Relaxed structures: AlNbO4

In AlNbO4, one Nb atom in 6 was replaced by Mn or Au. All runs used one cell of 36 atoms, in which the atoms and the lattice relaxed.

Mn substituting for Nb in AlNbO4 (C2/m), 1 in 6, spin-polarized, relaxed in HSE06:
36
Lattice="1.9559 -3.7458 -6.119 -4.0592 1.8737 -6.1261 6.015 5.6193 0.0061" pbc="T T T"
O 1.615 1.866 -10.419
Al -0.295 -1.874 -10.267
O 0.04 -0.009 -10.047
O 3.919 3.753 -9.906
O 1.977 -0.019 -8.353
O 2.05 3.764 -8.351
O -0.227 -1.874 -8.26
O -0.206 1.864 -8.304
Al 0.124 0.001 -8.086
Al 0.205 3.743 -8.074
O -1.818 -0.026 -7.956
Mn 3.836 3.751 -7.962
O 4.202 1.9 -7.95
Nb 3.728 0.022 -7.716
Nb -2.304 1.848 -7.731
O 0.321 0.032 -6.272
O 0.325 3.742 -6.267
O 6.347 1.85 -6.208
O 3.698 3.74 -6.12
O -2.467 1.868 -5.954
O 3.582 0.011 -5.946
Nb 0.169 0.01 -4.504
Nb 0.181 3.746 -4.498
Nb 6.186 1.862 -4.426
O 5.633 3.75 -4.378
O -0.345 1.877 -4.301
Al 3.741 -0.013 -4.125
Al 3.768 3.761 -4.122
O 1.964 3.737 -3.969
O 1.92 0.001 -3.891
O 4.127 1.877 -3.904
O 4.097 5.625 -3.931
O -0.004 0.008 -2.218
O 3.855 3.76 -2.173
Al 4.18 5.624 -1.921
O 2.287 1.872 -1.795

Mn substituting for Nb in AlNbO4 (C2/m), 1 in 6, spin-polarized, relaxed in r2SCAN:
36
Lattice="1.9495 -3.7536 -6.1374 -4.0545 1.877 -6.1468 6.0061 5.6326 0.0086" pbc="T T T"
O 1.621 1.867 -10.442
Al -0.317 -1.874 -10.305
O 0.022 -0.006 -10.074
O 3.909 3.762 -9.966
O 1.956 -0.041 -8.382
O -0.271 -1.881 -8.284
O -0.194 1.869 -8.33
O 2.086 3.768 -8.347
Al 0.106 0.004 -8.116
Al 0.187 3.756 -8.108
O -1.828 -0.022 -7.962
O 4.177 1.9 -7.964
Nb -2.314 1.856 -7.757
Mn 3.798 3.758 -7.84
Nb 3.711 0.02 -7.735
O 0.321 0.027 -6.305
O 6.333 1.855 -6.257
O 0.342 3.753 -6.305
O 3.709 3.745 -6.172
O 3.575 0.007 -5.95
O -2.469 1.889 -5.971
Nb 0.172 0.012 -4.525
Nb 6.211 1.868 -4.466
Nb 0.186 3.751 -4.522
O 5.649 3.76 -4.36
O -0.362 1.882 -4.315
Al 3.774 3.764 -4.161
Al 3.747 -0.009 -4.132
O 1.972 3.731 -3.981
O 4.073 5.634 -3.955
O 1.927 0.015 -3.898
O 4.129 1.884 -3.907
O -0.025 0.031 -2.234
O 3.86 3.768 -2.187
Al 4.153 5.628 -1.945
O 2.293 1.878 -1.803

Mn substituting for Nb in AlNbO4 (C2/m), 1 in 6, spin-polarized, relaxed in r2SCAN+rVV10:
36
Lattice="1.9467 -3.7461 -6.1258 -4.0448 1.873 -6.1339 5.9937 5.6214 0.0074" pbc="T T T"
O 1.621 1.864 -10.417
Al -0.315 -1.871 -10.284
O 0.021 -0.006 -10.056
O 3.905 3.755 -9.938
O 1.952 -0.044 -8.369
O -0.265 -1.878 -8.264
O -0.188 1.866 -8.311
O 2.082 3.762 -8.332
Al 0.108 0.004 -8.101
Al 0.191 3.749 -8.093
O 4.167 1.898 -7.952
O -1.825 -0.023 -7.946
Mn 3.792 3.75 -7.826
Nb 3.706 0.019 -7.722
Nb -2.308 1.852 -7.741
O 0.325 0.028 -6.295
O 0.346 3.746 -6.294
O 6.324 1.85 -6.248
O 3.703 3.736 -6.157
O -2.47 1.887 -5.956
O 3.568 0.007 -5.938
Nb 0.173 0.012 -4.516
Nb 6.2 1.864 -4.458
Nb 0.186 3.743 -4.512
O 5.641 3.752 -4.351
O -0.361 1.878 -4.305
Al 3.766 3.755 -4.16
Al 3.74 -0.008 -4.124
O 1.969 3.721 -3.968
O 4.061 5.622 -3.952
O 1.925 0.017 -3.887
O 4.119 1.88 -3.904
O -0.026 0.032 -2.233
O 3.855 3.761 -2.182
Al 4.145 5.616 -1.944
O 2.289 1.874 -1.803

Au substituting for Nb in AlNbO4 (C2/m), 1 in 6, relaxed in HSE06:
36
Lattice="1.9512 -3.7761 -6.1117 -4.1056 1.8912 -6.1382 6.0553 5.6657 0.0231" pbc="T T T"
O 1.597 1.877 -10.419
Al -0.28 -1.887 -10.284
O 0.028 -0.017 -10.014
O 3.95 3.773 -9.941
O 1.953 3.798 -8.406
O 1.965 0.005 -8.323
O -0.249 1.901 -8.315
O -0.187 -1.891 -8.177
Al 0.133 0.062 -8.073
Al 0.151 3.799 -8.084
O -1.814 0.038 -7.965
O 4.243 1.861 -7.922
Au 3.878 3.783 -7.898
Nb 3.723 -0.015 -7.714
Nb -2.347 1.905 -7.742
O 0.3 0.072 -6.263
O 0.253 3.766 -6.271
O 6.372 1.833 -6.198
O -2.471 1.922 -5.964
O 3.448 3.8 -6.018
O 3.595 -0.043 -5.94
Nb 0.167 0.003 -4.496
Nb 0.182 3.783 -4.5
Nb 6.199 1.881 -4.418
O 5.705 3.785 -4.351
O -0.34 1.895 -4.272
Al 3.771 3.792 -4.261
Al 3.764 -0.014 -4.122
O 1.927 0.008 -3.889
O 4.154 1.888 -3.92
O 1.945 3.773 -3.915
O 4.144 5.685 -3.892
O 0.001 -0.012 -2.201
O 3.852 3.772 -2.176
Al 4.23 5.592 -1.919
O 2.276 1.884 -1.819

Au substituting for Nb in AlNbO4 (C2/m), 1 in 6, relaxed in PBEsol:
36
Lattice="1.9646 -3.7858 -6.1264 -4.1175 1.8951 -6.1472 6.0795 5.678 0.019" pbc="T T T"
O 1.607 1.879 -10.445
Al -0.273 -1.892 -10.296
O 0.032 -0.016 -10.037
O 3.971 3.783 -9.967
O 1.958 3.809 -8.442
O 1.98 0.008 -8.346
O -0.237 1.903 -8.328
O -0.16 -1.896 -8.203
Al 0.144 0.059 -8.089
Al 0.154 3.804 -8.1
O -1.798 0.045 -7.975
O 4.283 1.853 -7.946
Au 3.901 3.789 -7.904
Nb -2.346 1.91 -7.758
Nb 3.749 -0.019 -7.741
O 0.315 0.075 -6.277
O 0.255 3.771 -6.287
O 6.411 1.836 -6.223
O 3.61 -0.049 -5.953
O -2.482 1.931 -5.967
O 3.409 3.795 -6.018
Nb 0.171 0.003 -4.497
Nb 0.181 3.793 -4.502
Nb 6.228 1.885 -4.427
O 5.724 3.795 -4.378
O -0.339 1.9 -4.269
Al 3.791 3.804 -4.265
Al 3.784 -0.018 -4.133
O 1.941 0.009 -3.893
O 4.171 1.89 -3.93
O 1.956 3.78 -3.922
O 4.16 5.698 -3.905
O 0.005 -0.02 -2.21
O 3.876 3.78 -2.19
Al 4.253 5.607 -1.928
O 2.295 1.887 -1.832

Au substituting for Nb in AlNbO4 (C2/m), 1 in 6, relaxed in r2SCAN:
36
Lattice="1.9649 -3.7837 -6.1363 -4.1102 1.8947 -6.1551 6.0722 5.6754 0.0161" pbc="T T T"
O 1.609 1.879 -10.461
Al -0.269 -1.89 -10.31
O 0.034 -0.016 -10.048
O 3.975 3.781 -9.985
O 1.956 3.808 -8.45
O 1.978 0.008 -8.356
O -0.23 1.904 -8.346
O -0.154 -1.894 -8.217
Al 0.147 0.061 -8.106
Al 0.157 3.803 -8.117
O -1.793 0.046 -7.986
O 4.281 1.853 -7.956
Au 3.898 3.788 -7.915
Nb -2.346 1.908 -7.758
Nb 3.742 -0.018 -7.741
O 0.316 0.076 -6.295
O 0.259 3.771 -6.305
O 6.403 1.834 -6.24
O 3.609 -0.049 -5.955
O -2.475 1.927 -5.968
O 3.419 3.803 -6.026
Nb 0.176 0.004 -4.516
Nb 0.189 3.791 -4.522
Nb 6.226 1.884 -4.446
O 5.714 3.792 -4.388
O -0.339 1.899 -4.281
Al 3.787 3.801 -4.269
Al 3.78 -0.017 -4.137
O 1.942 0.007 -3.903
O 4.163 1.89 -3.938
O 1.959 3.779 -3.931
O 4.153 5.695 -3.91
O 0.001 -0.019 -2.21
O 3.875 3.777 -2.194
Al 4.248 5.603 -1.934
O 2.292 1.887 -1.834

Au substituting for Nb in AlNbO4 (C2/m), 1 in 6, relaxed in r2SCAN+rVV10:
36
Lattice="1.9627 -3.7758 -6.1267 -4.0984 1.8912 -6.1433 6.058 5.6636 0.0136" pbc="T T T"
O 1.61 1.876 -10.44
Al -0.264 -1.886 -10.292
O 0.034 -0.016 -10.033
O 3.972 3.773 -9.968
O 1.956 3.804 -8.436
O 1.975 0.007 -8.346
O -0.223 1.9 -8.329
O -0.147 -1.891 -8.199
Al 0.15 0.061 -8.092
Al 0.161 3.796 -8.104
O -1.788 0.045 -7.975
O 4.271 1.851 -7.945
Au 3.892 3.781 -7.903
Nb 3.737 -0.018 -7.73
Nb -2.337 1.905 -7.745
O 0.319 0.079 -6.287
O 0.26 3.762 -6.296
O 6.394 1.828 -6.235
O -2.469 1.927 -5.955
O 3.408 3.797 -6.018
O 3.601 -0.052 -5.944
Nb 0.177 0.004 -4.508
Nb 0.189 3.783 -4.514
Nb 6.215 1.88 -4.442
O 5.703 3.784 -4.384
O -0.336 1.895 -4.268
Al 3.779 3.793 -4.264
Al 3.773 -0.017 -4.131
O 1.941 0.007 -3.894
O 4.153 1.886 -3.936
O 1.958 3.771 -3.921
O 4.141 5.683 -3.908
O 0.001 -0.02 -2.211
O 3.87 3.769 -2.19
Al 4.239 5.591 -1.934
O 2.287 1.882 -1.837
